Relaxed structures: Mg6CrNiO8

One point defect at a time was put into Mg6CrNiO8: O vacancy (next to 2 Cr and 4 Mg); O vacancy (next to 1 Cr, 4 Mg and 1 Ni); Mg vacancy (site 2 of 3). The perfect cell has 32 atoms. Its lattice was held, and the atoms relaxed.

Mg6CrNiO8 (P4/mmm), spin-polarized, relaxed in r2SCAN+rVV10:
{"group": "P4/mmm", "cell": {"a": 4.225, "c": 8.348}, "sites": [["Cr", "1d", 0.5, 0.5, 0.5], ["Mg", "1a", 0, 0, 0], ["Mg", "1b", 0, 0, 0.5], ["Mg", "4i", 0, 0.5, 0.2453], ["Ni", "1c", 0.5, 0.5, 0], ["O", "2e", 0, 0.5, 0.5], ["O", "2f", 0, 0.5, 0], ["O", "2g", 0, 0, 0.2507], ["O", "2h", 0.5, 0.5, 0.2571]]}

A neutral O vacancy (next to 2 Cr and 4 Mg) in Mg6CrNiO8 (P4/mmm), 32-atom cell, spin-polarized, relaxed in r2SCAN:
{"group": "Fmmm", "cell": {"a": 8.471, "b": 8.471, "c": 16.737}, "sites": [["Cr", "8g", 0.2388, 0, 0.5], ["Mg", "8c", 0, 0.25, 0.25], ["Mg", "8h", 0, 0.2437, 0], ["Mg", "8i", 0, 0, 0.126], ["Mg", "8i", 0, 0, 0.3716], ["Mg", "16j", 0.25, 0.25, 0.127], ["Ni", "8d", 0.25, 0, 0.25], ["O", "4a", 0, 0, 0], ["O", "8e", 0.25, 0.25, 0], ["O", "8f", 0.25, 0.25, 0.25], ["O", "8i", 0, 0, 0.2493], ["O", "16m", 0, 0.2496, 0.1249], ["O", "16n", 0.2486, 0, 0.3782]]}

A neutral O vacancy (next to 2 Cr and 4 Mg) in Mg6CrNiO8 (P4/mmm), 32-atom cell, spin-polarized, relaxed in PBEsol:
{"group": "Fmmm", "cell": {"a": 8.397, "b": 8.397, "c": 16.936}, "sites": [["Cr", "8g", 0.242, 0, 0.5], ["Mg", "8c", 0, 0.25, 0.25], ["Mg", "8h", 0, 0.2462, 0], ["Mg", "8i", 0, 0, 0.1268], ["Mg", "8i", 0, 0, 0.3706], ["Mg", "16j", 0.25, 0.25, 0.1278], ["Ni", "8d", 0.25, 0, 0.25], ["O", "4a", 0, 0, 0], ["O", "8e", 0.25, 0.25, 0], ["O", "8f", 0.25, 0.25, 0.25], ["O", "8i", 0, 0, 0.2493], ["O", "16m", 0, 0.2497, 0.1249], ["O", "16n", 0.2486, 0, 0.3821]]}

A neutral O vacancy (next to 2 Cr and 4 Mg) in Mg6CrNiO8 (P4/mmm), 32-atom cell, spin-polarized, relaxed in r2SCAN+rVV10:
{"group": "Fmmm", "cell": {"a": 8.451, "b": 8.451, "c": 16.696}, "sites": [["Cr", "8g", 0.2388, 0, 0.5], ["Mg", "8c", 0, 0.25, 0.25], ["Mg", "8h", 0, 0.244, 0], ["Mg", "8i", 0, 0, 0.1259], ["Mg", "8i", 0, 0, 0.3718], ["Mg", "16j", 0.25, 0.25, 0.1271], ["Ni", "8d", 0.25, 0, 0.25], ["O", "4a", 0, 0, 0], ["O", "8e", 0.25, 0.25, 0], ["O", "8f", 0.25, 0.25, 0.25], ["O", "8i", 0, 0, 0.2494], ["O", "16m", 0, 0.2496, 0.1249], ["O", "16n", 0.2487, 0, 0.3781]]}

A neutral O vacancy (next to 1 Cr, 4 Mg and 1 Ni) in Mg6CrNiO8 (P4/mmm), 32-atom cell, spin-polarized, relaxed in r2SCAN:
{"group": "I4mm", "cell": {"a": 5.99, "c": 16.737}, "sites": [["Cr", "2a", 0, 0, 0.2512], ["Cr", "2a", 0, 0, 0.7547], ["Mg", "4b", 0, 0.5, 0.0004], ["Mg", "4b", 0, 0.5, 0.2504], ["Mg", "8c", 0.2476, 0.2476, 0.3779], ["Mg", "8c", 0.2483, 0.2483, 0.1227], ["Ni", "2a", 0, 0, 0.5017], ["Ni", "2a", 0, 0, 0.9806], ["O", "2a", 0, 0, 0.1337], ["O", "2a", 0, 0, 0.3727], ["O", "2a", 0, 0, 0.6265], ["O", "4b", 0, 0.5, 0.1258], ["O", "4b", 0, 0.5, 0.3749], ["O", "8c", 0.2464, 0.2464, 0.7515], ["O", "8c", 0.249, 0.249, 0.4999]]}

A neutral O vacancy (next to 1 Cr, 4 Mg and 1 Ni) in Mg6CrNiO8 (P4/mmm), 32-atom cell, spin-polarized, relaxed in PBEsol:
{"group": "I4mm", "cell": {"a": 5.938, "c": 16.936}, "sites": [["Cr", "2a", 0, 0, 0.251], ["Cr", "2a", 0, 0, 0.7537], ["Mg", "4b", 0, 0.5, 0.0002], ["Mg", "4b", 0, 0.5, 0.2503], ["Mg", "8c", 0.2475, 0.2475, 0.3786], ["Mg", "8c", 0.2489, 0.2489, 0.122], ["Ni", "2a", 0, 0, 0.5027], ["Ni", "2a", 0, 0, 0.9823], ["O", "2a", 0, 0, 0.1351], ["O", "2a", 0, 0, 0.3692], ["O", "2a", 0, 0, 0.6297], ["O", "4b", 0, 0.5, 0.1258], ["O", "4b", 0, 0.5, 0.3747], ["O", "8c", 0.2483, 0.2483, 0.7514], ["O", "8c", 0.2485, 0.2485, 0.9997]]}

A neutral O vacancy (next to 1 Cr, 4 Mg and 1 Ni) in Mg6CrNiO8 (P4/mmm), 32-atom cell, spin-polarized, relaxed in r2SCAN+rVV10:
{"group": "I4mm", "cell": {"a": 5.976, "c": 16.696}, "sites": [["Cr", "2a", 0, 0, 0.2512], ["Cr", "2a", 0, 0, 0.7547], ["Mg", "4b", 0, 0.5, 0.0004], ["Mg", "4b", 0, 0.5, 0.2503], ["Mg", "8c", 0.2479, 0.2479, 0.3779], ["Mg", "8c", 0.2483, 0.2483, 0.1228], ["Ni", "2a", 0, 0, 0.5016], ["Ni", "2a", 0, 0, 0.9806], ["O", "2a", 0, 0, 0.1335], ["O", "2a", 0, 0, 0.3728], ["O", "2a", 0, 0, 0.6266], ["O", "4b", 0, 0.5, 0.1259], ["O", "4b", 0, 0.5, 0.3749], ["O", "8c", 0.2466, 0.2466, 0.7514], ["O", "8c", 0.249, 0.249, 0.4999]]}

A neutral Mg vacancy (site 2 of 3) in Mg6CrNiO8 (P4/mmm), 32-atom cell, spin-polarized, relaxed in r2SCAN:
{"group": "I4/mmm", "cell": {"a": 5.99, "c": 16.737}, "sites": [["Cr", "4c", 0, 0.5, 0], ["Mg", "2a", 0, 0, 0], ["Mg", "4e", 0, 0, 0.2474], ["Mg", "16m", 0.2429, 0.2429, 0.3761], ["Ni", "4d", 0, 0.5, 0.25], ["O", "4e", 0, 0, 0.126], ["O", "4e", 0, 0, 0.3667], ["O", "8f", 0.25, 0.25, 0.25], ["O", "8g", 0, 0.5, 0.1196], ["O", "8h", 0.2384, 0.2384, 0]]}

A neutral Mg vacancy (site 2 of 3) in Mg6CrNiO8 (P4/mmm), 32-atom cell, spin-polarized, relaxed in PBEsol:
{"group": "I4/mmm", "cell": {"a": 5.938, "c": 16.936}, "sites": [["Cr", "4c", 0, 0.5, 0], ["Mg", "2a", 0, 0, 0], ["Mg", "4e", 0, 0, 0.2476], ["Mg", "16m", 0.2434, 0.2434, 0.3763], ["Ni", "4d", 0, 0.5, 0.25], ["O", "4e", 0, 0, 0.1261], ["O", "4e", 0, 0, 0.3662], ["O", "8f", 0.25, 0.25, 0.25], ["O", "8g", 0, 0.5, 0.1185], ["O", "8h", 0.2395, 0.2395, 0]]}

A neutral Mg vacancy (site 2 of 3) in Mg6CrNiO8 (P4/mmm), 32-atom cell, spin-polarized, relaxed in r2SCAN+rVV10:
{"group": "I4/mmm", "cell": {"a": 5.976, "c": 16.696}, "sites": [["Cr", "4c", 0, 0.5, 0], ["Mg", "2a", 0, 0, 0], ["Mg", "4e", 0, 0, 0.2474], ["Mg", "16m", 0.243, 0.243, 0.3761], ["Ni", "4d", 0, 0.5, 0.25], ["O", "4e", 0, 0, 0.1259], ["O", "4e", 0, 0, 0.3669], ["O", "8f", 0.25, 0.25, 0.25], ["O", "8g", 0, 0.5, 0.1198], ["O", "8h", 0.2387, 0.2387, 0]]}
